Relaxed structures: Bi2TaSbO8

In Bi2TaSbO8, a fraction x of the Bi atoms was replaced by In. Every composition used one cell of 12 atoms with 2 of these sites, and the atoms and the lattice relaxed.

Bi2TaSbO8 (Cm), unstable to distortion according to a learned potential, relaxed in PBEsol (VASP):
{"group": "Cm", "cell": {"a": 14.977, "b": 3.94, "c": 5.538, "beta": 90.41}, "sites": [["Bi", "2a", 0.187, 0, 0.8169], ["Bi", "2a", 0.3121, 0.5, 0.3167], ["O", "2a", 0.0238, 0.5, 0.9652], ["O", "2a", 0.0951, 0, 0.27], ["O", "2a", 0.1794, 0.5, 0.536], ["O", "2a", 0.1974, 0.5, 0.0578], ["O", "2a", 0.3036, 0, 0.5642], ["O", "2a", 0.3229, 0, 0.0437], ["O", "2a", 0.401, 0.5, 0.7603], ["O", "2a", 0.4803, 0, 0.4743], ["Sb", "2a", 0.4138, 0, 0.781], ["Ta", "2a", 0.0837, 0.5, 0.2808]]}
